Relaxed structures: HfMn2Ni9

A uniaxial stress strained HfMn2Ni9 along [100]. Positive strain is tensile. The atoms and the rest of the lattice relaxed, so that the only stress is the imposed one.

HfMn2Ni9 (P4/mmm), spin-polarized, relaxed in PBEsol:
{"group": "P4/mmm", "cell": {"a": 3.583, "c": 10.612}, "sites": [["Hf", "1a", 0, 0, 0], ["Mn", "2g", 0, 0, 0.3403], ["Ni", "1c", 0.5, 0.5, 0], ["Ni", "2e", 0, 0.5, 0.5], ["Ni", "2h", 0.5, 0.5, 0.3376], ["Ni", "4i", 0, 0.5, 0.1776]]}

HfMn2Ni9 (P4/mmm), -1.5% uniaxial strain along [100], spin-polarized, relaxed in r2SCAN:
{"group": "Pmmm", "cell": {"a": 3.557, "b": 3.631, "c": 10.817}, "sites": [["Hf", "1a", 0, 0, 0], ["Mn", "2q", 0, 0, 0.3397], ["Ni", "1d", 0.5, 0, 0.5], ["Ni", "1f", 0.5, 0.5, 0], ["Ni", "1g", 0, 0.5, 0.5], ["Ni", "2r", 0, 0.5, 0.1759], ["Ni", "2s", 0.5, 0, 0.1763], ["Ni", "2t", 0.5, 0.5, 0.3367]]}

HfMn2Ni9 (P4/mmm), -1.5% uniaxial strain along [100], spin-polarized, relaxed in PBEsol:
{"group": "Pmmm", "cell": {"a": 3.529, "b": 3.602, "c": 10.672}, "sites": [["Hf", "1a", 0, 0, 0], ["Mn", "2q", 0, 0, 0.3403], ["Ni", "1d", 0.5, 0, 0.5], ["Ni", "1f", 0.5, 0.5, 0], ["Ni", "1g", 0, 0.5, 0.5], ["Ni", "2r", 0, 0.5, 0.1772], ["Ni", "2s", 0.5, 0, 0.1778], ["Ni", "2t", 0.5, 0.5, 0.3375]]}

HfMn2Ni9 (P4/mmm), -0.75% uniaxial strain along [100], spin-polarized, relaxed in r2SCAN:
{"group": "Pmmm", "cell": {"a": 3.584, "b": 3.621, "c": 10.786}, "sites": [["Hf", "1a", 0, 0, 0], ["Mn", "2q", 0, 0, 0.3397], ["Ni", "1d", 0.5, 0, 0.5], ["Ni", "1f", 0.5, 0.5, 0], ["Ni", "1g", 0, 0.5, 0.5], ["Ni", "2r", 0, 0.5, 0.1761], ["Ni", "2s", 0.5, 0, 0.1762], ["Ni", "2t", 0.5, 0.5, 0.3367]]}

HfMn2Ni9 (P4/mmm), -0.75% uniaxial strain along [100], spin-polarized, relaxed in PBEsol:
{"group": "Pmmm", "cell": {"a": 3.556, "b": 3.592, "c": 10.642}, "sites": [["Hf", "1a", 0, 0, 0], ["Mn", "2q", 0, 0, 0.3403], ["Ni", "1d", 0.5, 0, 0.5], ["Ni", "1f", 0.5, 0.5, 0], ["Ni", "1g", 0, 0.5, 0.5], ["Ni", "2r", 0, 0.5, 0.1774], ["Ni", "2s", 0.5, 0, 0.1777], ["Ni", "2t", 0.5, 0.5, 0.3376]]}

HfMn2Ni9 (P4/mmm), +0.75% uniaxial strain along [100], spin-polarized, relaxed in r2SCAN:
{"group": "Pmmm", "cell": {"a": 3.602, "b": 3.639, "c": 10.727}, "sites": [["Hf", "1a", 0, 0, 0], ["Mn", "2q", 0, 0, 0.3399], ["Ni", "1d", 0.5, 0, 0.5], ["Ni", "1f", 0.5, 0.5, 0], ["Ni", "1g", 0, 0.5, 0.5], ["Ni", "2r", 0, 0.5, 0.1762], ["Ni", "2s", 0.5, 0, 0.1764], ["Ni", "2t", 0.5, 0.5, 0.3368]]}

HfMn2Ni9 (P4/mmm), +0.75% uniaxial strain along [100], spin-polarized, relaxed in PBEsol:
{"group": "Pmmm", "cell": {"a": 3.575, "b": 3.61, "c": 10.581}, "sites": [["Hf", "1a", 0, 0, 0], ["Mn", "2q", 0, 0, 0.3403], ["Ni", "1d", 0.5, 0, 0.5], ["Ni", "1f", 0.5, 0.5, 0], ["Ni", "1g", 0, 0.5, 0.5], ["Ni", "2r", 0, 0.5, 0.1775], ["Ni", "2s", 0.5, 0, 0.1778], ["Ni", "2t", 0.5, 0.5, 0.3377]]}

HfMn2Ni9 (P4/mmm), +1.5% uniaxial strain along [100], spin-polarized, relaxed in r2SCAN:
{"group": "Pmmm", "cell": {"a": 3.593, "b": 3.666, "c": 10.699}, "sites": [["Hf", "1a", 0, 0, 0], ["Mn", "2q", 0, 0, 0.3399], ["Ni", "1d", 0.5, 0, 0.5], ["Ni", "1f", 0.5, 0.5, 0], ["Ni", "1g", 0, 0.5, 0.5], ["Ni", "2r", 0, 0.5, 0.1761], ["Ni", "2s", 0.5, 0, 0.1765], ["Ni", "2t", 0.5, 0.5, 0.3368]]}

HfMn2Ni9 (P4/mmm), +1.5% uniaxial strain along [100], spin-polarized, relaxed in PBEsol:
{"group": "Pmmm", "cell": {"a": 3.566, "b": 3.637, "c": 10.551}, "sites": [["Hf", "1a", 0, 0, 0], ["Mn", "2q", 0, 0, 0.3404], ["Ni", "1d", 0.5, 0, 0.5], ["Ni", "1f", 0.5, 0.5, 0], ["Ni", "1g", 0, 0.5, 0.5], ["Ni", "2r", 0, 0.5, 0.1774], ["Ni", "2s", 0.5, 0, 0.178], ["Ni", "2t", 0.5, 0.5, 0.3377]]}

HfMn2Ni9 (P4/mmm), +1.5% uniaxial strain along [100], other dimensions held, spin-polarized, relaxed in r2SCAN:
{"group": "Pmmm", "cell": {"a": 3.612, "b": 3.666, "c": 10.756}, "sites": [["Hf", "1a", 0, 0, 0], ["Mn", "2q", 0, 0, 0.3399], ["Ni", "1d", 0.5, 0, 0.5], ["Ni", "1f", 0.5, 0.5, 0], ["Ni", "1g", 0, 0.5, 0.5], ["Ni", "2r", 0, 0.5, 0.1761], ["Ni", "2s", 0.5, 0, 0.1763], ["Ni", "2t", 0.5, 0.5, 0.3367]]}

HfMn2Ni9 (P4/mmm), +1.5% uniaxial strain along [100], other dimensions held, spin-polarized, relaxed in PBEsol:
{"group": "Pmmm", "cell": {"a": 3.583, "b": 3.637, "c": 10.612}, "sites": [["Hf", "1a", 0, 0, 0], ["Mn", "2q", 0, 0, 0.3403], ["Ni", "1d", 0.5, 0, 0.5], ["Ni", "1f", 0.5, 0.5, 0], ["Ni", "1g", 0, 0.5, 0.5], ["Ni", "2r", 0, 0.5, 0.1774], ["Ni", "2s", 0.5, 0, 0.1778], ["Ni", "2t", 0.5, 0.5, 0.3376]]}
